Crystal record: BaZnS2O8 (R-3)

BaZnS2O8 was modelled from BaMgS2O8 (R-3) by replacing Mg by Zn.

Structure relaxed by r2SCAN in our DFT code. Also run on that structure: the hybrid HSE06 (our DFT code) and RPA@r2SCAN (VASP). Relaxed separately: PBEsol (our DFT code).

Computing times, on virtual CPUs of a shared AMD EPYC server
Method | k-points | One run
r2SCAN (our DFT code) | 6×6×6 | 46 s on 1 CPU
PBEsol (our DFT code) | 6×6×6 | 23 s on 1 CPU
SCAN+rVV10 (VASP) | 6×6×6 | not given
r2SCAN+D4 (our DFT code) | 6×6×6 | 27 s on 1 CPU
DD-r2SCANH (VASP) | 3×3×3 | not given
HSE06 (our DFT code) | 3×3×3 | 33 s on 1 CPU
RPA@r2SCAN (VASP) | n/a | not given
HSE06+BSE (VASP) | 5×5×5 | not given
One run is the wall time to compute the 12-atom cell from scratch, at fixed geometry with those k-points, plus any analysis of its bands, orbitals and charges, which differs between methods. One run of DD-r2SCANH (VASP) leaves out the run for its permittivity. Semilocal runs correct the energies, forces and stresses of HSE06 (our DFT code) for a coarse k-mesh, and a single run's time leaves them out. The time of a method with +BSE in its name includes its semilocal bands and screening, but not the run whose gap it borrows. The RPA's time for a cell covers about twenty starts of its program, on the primitive cell and several k-meshes, which count as one run.

The formation energy's elemental references include the S8 molecule. The RPA's numerical error is about 5 meV per atom in a crystal with a clear gap and 15 in one without, or at times three times that, so it doesn't resolve smaller differences. The HSE06 k-mesh is coarse, which can put its gap about 0.05 eV off.

{"space_group": "R-3 (No. 148, hexagonal axes)", "abc_angstrom": [4.886, 4.886, 22.072], "angles": [90, 90, 120], "sites": [["O", "6c", 0, 0, 0.3104], ["O", "18f", 0.387, 0.0361, 0.1105], ["Zn", "3b", 0, 0, 0.5], ["S", "6c", 0, 0, 0.243], ["Ba", "3a", 0, 0, 0]]}

Zn has 6 O at 2.10 Å.

Property | r2SCAN | HSE06 | PBEsol | RPA@r2SCAN
Band gap (eV) | 6.12 | 7.41 | 5.28 | n/a
Formation energy (eV/atom) | −2.005 | n/a | −1.915 | −2.024
Volume per atom (Å³) | 12.67 | n/a | 12.53 | n/a
Mean static permittivity | 8.7 | n/a | 9.7 | n/a
Bulk modulus (GPa) | n/a | n/a | 59 | n/a
Harmonic-mean electron mass (m_e) | 0.530 | 0.507 | 0.531 | n/a

In r2SCAN the gap is indirect; the valence edge is mainly O p; the conduction edge is mainly Zn s, O s and Ba s. The hybrid DD-r2SCANH in the program VASP disagrees on the band gap, giving 9.63 eV. Excitons were added by the Bethe-Salpeter equation (HSE06+BSE, in VASP), on PBEsol bands moved rigidly to the gap of HSE06. In tests, such excitons' binding energies lay up to 35% above those of published calculations. The ions are held still. In a polar crystal their screening weakens the real binding, at times severalfold if it is well under 1 eV. The equation's k-mesh and limited bands can put its refractive index 5% off, or 10% near the absorption edge. HSE06's gap is often 1 to 3 eV too narrow in a wide-gap crystal, and about 1 eV in a thin film, which puts the excitons too low by as much, and an index up to 15% too high. In HSE06+BSE, the lowest direct exciton's binding energy is 1.10 eV and the mean refractive index at 589 nm is 1.76. The binding energy counts from the smallest direct gap, and that exciton is dark or weak.

At 0 K, r2SCAN finds no imaginary vibration at the zone centre.